Relaxed structures: Rb4AuBr2Cl

In Rb4AuBr2Cl, every Rb atom was replaced by Na or K. Each began in the structure of Rb4AuBr2Cl, and the atoms and the lattice relaxed within its symmetry.

Rb4AuBr2Cl (P2/m), relaxed in revTPSS (VASP):
{"group": "P2/m", "cell": {"a": 8.496, "b": 4.896, "c": 8.529, "beta": 109.35}, "sites": [["Au", "1a", 0, 0, 0], ["Br", "1e", 0.5, 0.5, 0], ["Br", "1g", 0.5, 0, 0.5], ["Cl", "1f", 0, 0.5, 0.5], ["Rb", "2m", 0.2436, 0, 0.7417], ["Rb", "2n", 0.2486, 0.5, 0.2565]]}

Rb4AuBr2Cl (P2/m), relaxed in LDA (SIESTA):
{"group": "P2/m", "cell": {"a": 8.023, "b": 4.592, "c": 8.023, "beta": 109.16}, "sites": [["Au", "1a", 0, 0, 0], ["Br", "1e", 0.5, 0.5, 0], ["Br", "1g", 0.5, 0, 0.5], ["Cl", "1f", 0, 0.5, 0.5], ["Rb", "2m", 0.2413, 0, 0.7428], ["Rb", "2n", 0.2453, 0.5, 0.2534]]}

Na4AuBr2Cl (P2/m), relaxed in PBEsol (our DFT code):
{"group": "P2/m", "cell": {"a": 7.165, "b": 4.108, "c": 7.248, "beta": 109.27}, "sites": [["Au", "1a", 0, 0, 0], ["Br", "1e", 0.5, 0.5, 0], ["Br", "1g", 0.5, 0, 0.5], ["Cl", "1f", 0, 0.5, 0.5], ["Na", "2m", 0.243, 0, 0.7389], ["Na", "2n", 0.2495, 0.5, 0.2593]]}

Na4AuBr2Cl (P2/m), relaxed in LDA (SIESTA):
{"group": "P2/m", "cell": {"a": 6.923, "b": 3.99, "c": 7.054, "beta": 109.26}, "sites": [["Au", "1a", 0, 0, 0], ["Br", "1e", 0.5, 0.5, 0], ["Br", "1g", 0.5, 0, 0.5], ["Cl", "1f", 0, 0.5, 0.5], ["Na", "2m", 0.2416, 0, 0.7401], ["Na", "2n", 0.2467, 0.5, 0.2567]]}

K4AuBr2Cl (P2/m), relaxed in revTPSS (VASP):
{"group": "P2/m", "cell": {"a": 8.122, "b": 4.677, "c": 8.167, "beta": 109.32}, "sites": [["Au", "1a", 0, 0, 0], ["Br", "1e", 0.5, 0.5, 0], ["Br", "1g", 0.5, 0, 0.5], ["Cl", "1f", 0, 0.5, 0.5], ["K", "2m", 0.2439, 0, 0.7408], ["K", "2n", 0.2496, 0.5, 0.2578]]}

K4AuBr2Cl (P2/m), relaxed in LDA (SIESTA):
{"group": "P2/m", "cell": {"a": 7.687, "b": 4.399, "c": 7.726, "beta": 109.11}, "sites": [["Au", "1a", 0, 0, 0], ["Br", "1e", 0.5, 0.5, 0], ["Br", "1g", 0.5, 0, 0.5], ["Cl", "1f", 0, 0.5, 0.5], ["K", "2m", 0.2418, 0, 0.7408], ["K", "2n", 0.2471, 0.5, 0.2556]]}

K4AuBr2Cl (P2/m), held on the lattice of Rb4AuBr2Cl, relaxed in r2SCAN (our DFT code):
{"group": "P2/m", "cell": {"a": 8.396, "b": 4.84, "c": 8.419, "beta": 109.36}, "sites": [["Au", "1a", 0, 0, 0], ["Br", "1e", 0.5, 0.5, 0], ["Br", "1g", 0.5, 0, 0.5], ["Cl", "1f", 0, 0.5, 0.5], ["K", "2m", 0.2446, 0, 0.7414], ["K", "2n", 0.25, 0.5, 0.2577]]}

K4AuBr2Cl (P2/m), held on the lattice of Rb4AuBr2Cl, relaxed in PBEsol (our DFT code):
{"group": "P2/m", "cell": {"a": 8.293, "b": 4.781, "c": 8.327, "beta": 109.34}, "sites": [["Au", "1a", 0, 0, 0], ["Br", "1e", 0.5, 0.5, 0], ["Br", "1g", 0.5, 0, 0.5], ["Cl", "1f", 0, 0.5, 0.5], ["K", "2m", 0.2448, 0, 0.7413], ["K", "2n", 0.2502, 0.5, 0.2581]]}

K4AuBr2Cl (P2/m), held on the lattice of Rb4AuBr2Cl, relaxed in LDA (SIESTA):
{"group": "P2/m", "cell": {"a": 8.021, "b": 4.593, "c": 8.026, "beta": 109.16}, "sites": [["Au", "1a", 0, 0, 0], ["Br", "1e", 0.5, 0.5, 0], ["Br", "1g", 0.5, 0, 0.5], ["Cl", "1f", 0, 0.5, 0.5], ["K", "2m", 0.243, 0, 0.7417], ["K", "2n", 0.2482, 0.5, 0.2559]]}
